Crystal record: Ta4W5Mo (P4/mmm)

The starting structure is a calculated one from the Alexandria database (agm003647841).

r2SCAN: meta-GGA DFT (our DFT code), gave the structure
PBEsol: plane-wave DFT (our DFT code), relaxed for itself
PET-MAD-S 1.6: machine-learned potential, relaxed for itself

Computing times, on virtual CPUs of a shared AMD EPYC server
Method | k-points | One run
r2SCAN (our DFT code) | 10×10×2 | 67 s on 1 CPU
r2SCAN (VASP) | 10×10×2 | not given
PBEsol (our DFT code) | 10×10×2 | 40 s on 1 CPU
HSE06 (our DFT code) | 10×10×2 | 61 s on 6 CPUs
PET-MAD-S 1.6 | n/a | under 1 s on 1 CPU
One run is the wall time to compute the 10-atom cell from scratch, at fixed geometry with those k-points, plus any analysis of its bands, orbitals and charges, which differs between methods.

The density of states is a broadened average over interpolated bands, and can be 20% or more from the value at the Fermi level itself.

The crystal is tetragonal (P4/mmm). Its primitive cell in POSCAR format:
Ta4W5Mo
1.0
3.2094 0 0
0 3.2094 0
0 0 16.0882
Mo Ta W
1 4 5
Direct
0 0 0.5
0 0 0.1008
0 0 0.8992
0 0 0.3016
0 0 0.6984
0.5 0.5 0
0.5 0.5 0.2019
0.5 0.5 0.7981
0.5 0.5 0.4038
0.5 0.5 0.5962

At 0 K, PBEsol finds no imaginary vibration at the zone centre.

Property | r2SCAN | PBEsol | PET-MAD-S 1.6
Formation energy (eV/atom) | −0.102 | −0.104 | −0.069
Volume per atom (Å³) | 16.57 | 16.30 | 16.63
Bulk modulus (GPa) | n/a | 272 | 192
Density of states at E_F (states/eV per atom) | 0.53 | 0.51 | n/a
Shear modulus (GPa) | n/a | 103 | 70
Debye temperature from elasticity (K) | n/a | 318 | 263
Highest phonon at Γ (cm⁻¹) | n/a | 254 | 221

It has no band gap in r2SCAN, and the states at the Fermi level are mainly W d and Ta d. It has none in HSE06 either.